Tetragonal AuAlS2 from first principles

This crystal was built from InAlS2 (I4/mcm) by replacing In by Au.

The geometry is from r2SCAN (our DFT code, 500 eV cutoff) under symmetry constraints. Values from the hybrid HSE06 (our DFT code), PBEsol (our DFT code) and the machine-learned potential PET-OMat-S follow a separate relaxation.

Computing times, on virtual CPUs of a shared AMD EPYC server
Method | k-points | One run
r2SCAN (our DFT code) | 8×8×8 | 59 s on 1 CPU
r2SCAN (VASP) | 8×8×8 | not given
PBEsol (our DFT code) | 8×8×8 | 26 s on 1 CPU
LAK (VASP) | 8×8×8 | not given
HSE06 (our DFT code) | 8×8×8 | 36 s on 8 CPUs
PET-OMat-S | n/a | under 1 s on 1 CPU
One run is the wall time to compute the 8-atom cell from scratch, at fixed geometry with those k-points, plus any analysis of its bands, orbitals and charges, which differs between methods.

A machine-learned potential finds that this structure, once disturbed, distorts and gains at least 183 meV per atom. The formation energy's elemental references include the S8 molecule. HSE06 tends to make a metal's bands too wide and its moments too large, so a GGA is often nearer to measurement. The density of states is a broadened average over interpolated bands, and can be 20% or more from the value at the Fermi level itself.

The crystal is tetragonal, I4/mcm (No. 140), with a = 7.204 Å, c = 6.009 Å. Its sites are Al 4b (0, 1/2, 1/4); S 8h (0.167, 0.333, 0); Au 4c (0, 0, 0).

At 0 K, r2SCAN finds it unstable, with imaginary vibration at the zone centre (down to 235i cm⁻¹).

Method | Formation energy (eV/atom) | Volume per atom (Å³) | Density of states at E_F (states/eV per atom) | Highest phonon at Γ (cm⁻¹)
r2SCAN | −0.658 | 19.49 | 0.14 | 494
HSE06 | −0.605 | 19.62 | 0.06 | 494
PBEsol | −0.542 | 18.70 | 0.18 | 484
PET-OMat-S | −0.548 | 19.76 | n/a | 467

It has no band gap in r2SCAN, and the states at the Fermi level are mainly S p and Au d. It has none in HSE06 either.